Relaxed structures: Ti4S4Te3Se

Biaxial strain was applied to a sheet of Ti4S4Te3Se in its plane. Positive strain is tensile. Only the atoms relaxed in the strained cells.

A sheet of Ti4S4Te3Se, +1.2% biaxial strain in its plane, relaxed in LDA (VASP):
12
Lattice="6.9568 0 0 -3.4784 6.0247 0 0 0 16.2318" pbc="T T F"
S 0 0 6.645
S 3.478 0.013 6.569
S 1.75 3.006 6.569
S 5.206 3.006 6.569
Ti 3.478 2.008 7.824
Ti 0 2.053 7.837
Ti -1.7 4.998 7.837
Ti 1.7 4.998 7.837
Se 0 4.016 9.448
Te 1.734 1.001 9.724
Te 5.223 1.001 9.724
Te 3.478 4.023 9.724

A sheet of Ti4S4Te3Se, +2.4% biaxial strain in its plane, relaxed in LDA (VASP):
12
Lattice="7.0393 0 0 -3.5196 6.0962 0 0 0 16.2318" pbc="T T F"
S 3.52 0.013 6.598
S 1.771 3.041 6.598
S 5.268 3.041 6.598
S 0 0 6.674
Ti 3.52 2.032 7.82
Ti 0 2.078 7.832
Ti -1.72 5.057 7.832
Ti 1.72 5.057 7.832
Se 0 4.064 9.426
Te 1.755 1.013 9.699
Te 5.284 1.013 9.699
Te 3.52 4.07 9.699

A sheet of Ti4S4Te3Se, +4.8% biaxial strain in its plane, relaxed in LDA (VASP):
12
Lattice="7.2042 0 0 -3.6021 6.2391 0 0 0 16.2318" pbc="T T F"
S 3.602 0.017 6.637
S 1.816 3.111 6.637
S 5.389 3.111 6.637
S 0 0 6.721
Ti 0 2.131 7.824
Ti 3.602 2.08 7.814
Ti -1.757 5.174 7.824
Ti 1.757 5.174 7.824
Se 0 4.159 9.392
Te 1.796 1.037 9.665
Te 5.408 1.037 9.665
Te 3.602 4.165 9.665
